Relaxed structures: Pb3Zn2STe4

Hydrostatic pressure was applied to Pb3Zn2STe4. The atoms and the lattice relaxed at each pressure.

Pb3Zn2STe4 (R3m), unstable to distortion according to a learned potential, relaxed in r2SCAN (VASP):
{"group": "R3m", "cell": {"a": 4.323, "c": 57.746}, "sites": [["Pb", "3a", 0, 0, 0.0894], ["Pb", "3a", 0, 0, 0.2992], ["Pb", "3a", 0, 0, 0.4971], ["S", "3a", 0, 0, 0.4006], ["Te", "3a", 0, 0, 0.0132], ["Te", "3a", 0, 0, 0.211], ["Te", "3a", 0, 0, 0.6023], ["Te", "3a", 0, 0, 0.8005], ["Zn", "3a", 0, 0, 0.6942], ["Zn", "3a", 0, 0, 0.8926]]}

Pb3Zn2STe4 (R3m), unstable to distortion according to a learned potential, relaxed in PBEsol (VASP):
{"group": "R3m", "cell": {"a": 4.25, "c": 53.075}, "sites": [["Pb", "3a", 0, 0, 0.0901], ["Pb", "3a", 0, 0, 0.3015], ["Pb", "3a", 0, 0, 0.4995], ["S", "3a", 0, 0, 0.3957], ["Te", "3a", 0, 0, 0.0102], ["Te", "3a", 0, 0, 0.2085], ["Te", "3a", 0, 0, 0.5988], ["Te", "3a", 0, 0, 0.7976], ["Zn", "3a", 0, 0, 0.6994], ["Zn", "3a", 0, 0, 0.8989]]}

Pb3Zn2STe4 (R3m), unstable to distortion according to a learned potential, relaxed in optPBE-vdW (VASP):
{"group": "R3m", "cell": {"a": 4.377, "c": 57.451}, "sites": [["Pb", "3a", 0, 0, 0.0894], ["Pb", "3a", 0, 0, 0.2995], ["Pb", "3a", 0, 0, 0.4975], ["S", "3a", 0, 0, 0.4], ["Te", "3a", 0, 0, 0.0124], ["Te", "3a", 0, 0, 0.2105], ["Te", "3a", 0, 0, 0.6018], ["Te", "3a", 0, 0, 0.8002], ["Zn", "3a", 0, 0, 0.6948], ["Zn", "3a", 0, 0, 0.8939]]}

Pb3Zn2STe4 (R3m), at 1.5 GPa, relaxed in r2SCAN (VASP):
{"group": "R3m", "cell": {"a": 4.273, "c": 54.795}, "sites": [["Pb", "3a", 0, 0, 0.5016], ["Pb", "3a", 0, 0, 0.6997], ["Pb", "3a", 0, 0, 0.9103], ["S", "3a", 0, 0, 0.6018], ["Te", "3a", 0, 0, 0.2008], ["Te", "3a", 0, 0, 0.3994], ["Te", "3a", 0, 0, 0.7902], ["Te", "3a", 0, 0, 0.9883], ["Zn", "3a", 0, 0, 0.1043], ["Zn", "3a", 0, 0, 0.3035]]}

Pb3Zn2STe4 (R3m), at 1.5 GPa, relaxed in PBEsol (VASP):
{"group": "R3m", "cell": {"a": 4.2, "c": 52.261}, "sites": [["Pb", "3a", 0, 0, 0.0906], ["Pb", "3a", 0, 0, 0.3023], ["Pb", "3a", 0, 0, 0.5003], ["S", "3a", 0, 0, 0.394], ["Te", "3a", 0, 0, 0.0091], ["Te", "3a", 0, 0, 0.2074], ["Te", "3a", 0, 0, 0.5977], ["Te", "3a", 0, 0, 0.7966], ["Zn", "3a", 0, 0, 0.7014], ["Zn", "3a", 0, 0, 0.9007]]}

Pb3Zn2STe4 (R3m), at 1.5 GPa, relaxed in optPBE-vdW (VASP):
{"group": "R3m", "cell": {"a": 4.32, "c": 54.727}, "sites": [["Pb", "3a", 0, 0, 0.0898], ["Pb", "3a", 0, 0, 0.3007], ["Pb", "3a", 0, 0, 0.4987], ["S", "3a", 0, 0, 0.3976], ["Te", "3a", 0, 0, 0.0109], ["Te", "3a", 0, 0, 0.2092], ["Te", "3a", 0, 0, 0.6001], ["Te", "3a", 0, 0, 0.7988], ["Zn", "3a", 0, 0, 0.6975], ["Zn", "3a", 0, 0, 0.8968]]}

Pb3Zn2STe4 (R3m), at 3 GPa, relaxed in r2SCAN (VASP):
{"group": "R3m", "cell": {"a": 4.223, "c": 52.959}, "sites": [["Pb", "3a", 0, 0, 0.5004], ["Pb", "3a", 0, 0, 0.6985], ["Pb", "3a", 0, 0, 0.9097], ["S", "3a", 0, 0, 0.6044], ["Te", "3a", 0, 0, 0.2024], ["Te", "3a", 0, 0, 0.4012], ["Te", "3a", 0, 0, 0.7917], ["Te", "3a", 0, 0, 0.9901], ["Zn", "3a", 0, 0, 0.1011], ["Zn", "3a", 0, 0, 0.3006]]}

Pb3Zn2STe4 (R3m), at 3 GPa, relaxed in PBEsol (VASP):
{"group": "R3m", "cell": {"a": 4.161, "c": 51.876}, "sites": [["Pb", "3a", 0, 0, 0.0908], ["Pb", "3a", 0, 0, 0.3026], ["Pb", "3a", 0, 0, 0.5005], ["S", "3a", 0, 0, 0.3933], ["Te", "3a", 0, 0, 0.0086], ["Te", "3a", 0, 0, 0.2071], ["Te", "3a", 0, 0, 0.5973], ["Te", "3a", 0, 0, 0.7962], ["Zn", "3a", 0, 0, 0.7022], ["Zn", "3a", 0, 0, 0.9014]]}

Pb3Zn2STe4 (R3m), at 3 GPa, relaxed in optPBE-vdW (VASP):
{"group": "R3m", "cell": {"a": 4.267, "c": 53.288}, "sites": [["Pb", "3a", 0, 0, 0.0904], ["Pb", "3a", 0, 0, 0.3017], ["Pb", "3a", 0, 0, 0.4998], ["S", "3a", 0, 0, 0.3953], ["Te", "3a", 0, 0, 0.0095], ["Te", "3a", 0, 0, 0.2079], ["Te", "3a", 0, 0, 0.5986], ["Te", "3a", 0, 0, 0.7974], ["Zn", "3a", 0, 0, 0.7], ["Zn", "3a", 0, 0, 0.8994]]}

Pb3Zn2STe4 (R3m), at 6 GPa, relaxed in r2SCAN (VASP):
{"group": "R3m", "cell": {"a": 4.147, "c": 51.974}, "sites": [["Pb", "3a", 0, 0, 0.0909], ["Pb", "3a", 0, 0, 0.3025], ["Pb", "3a", 0, 0, 0.5005], ["S", "3a", 0, 0, 0.3936], ["Te", "3a", 0, 0, 0.0086], ["Te", "3a", 0, 0, 0.2069], ["Te", "3a", 0, 0, 0.5975], ["Te", "3a", 0, 0, 0.7964], ["Zn", "3a", 0, 0, 0.702], ["Zn", "3a", 0, 0, 0.9012]]}

Pb3Zn2STe4 (R3m), at 6 GPa, relaxed in PBEsol (VASP):
{"group": "R3m", "cell": {"a": 4.095, "c": 51.338}, "sites": [["Pb", "3a", 0, 0, 0.4993], ["Pb", "3a", 0, 0, 0.6972], ["Pb", "3a", 0, 0, 0.9092], ["S", "3a", 0, 0, 0.6073], ["Te", "3a", 0, 0, 0.2041], ["Te", "3a", 0, 0, 0.4029], ["Te", "3a", 0, 0, 0.7932], ["Te", "3a", 0, 0, 0.9917], ["Zn", "3a", 0, 0, 0.0982], ["Zn", "3a", 0, 0, 0.297]]}

Pb3Zn2STe4 (R3m), at 6 GPa, relaxed in optPBE-vdW (VASP):
{"group": "R3m", "cell": {"a": 4.186, "c": 52.363}, "sites": [["Pb", "3a", 0, 0, 0.0909], ["Pb", "3a", 0, 0, 0.3025], ["Pb", "3a", 0, 0, 0.5005], ["S", "3a", 0, 0, 0.3936], ["Te", "3a", 0, 0, 0.0085], ["Te", "3a", 0, 0, 0.2068], ["Te", "3a", 0, 0, 0.5975], ["Te", "3a", 0, 0, 0.7963], ["Zn", "3a", 0, 0, 0.7021], ["Zn", "3a", 0, 0, 0.9013]]}
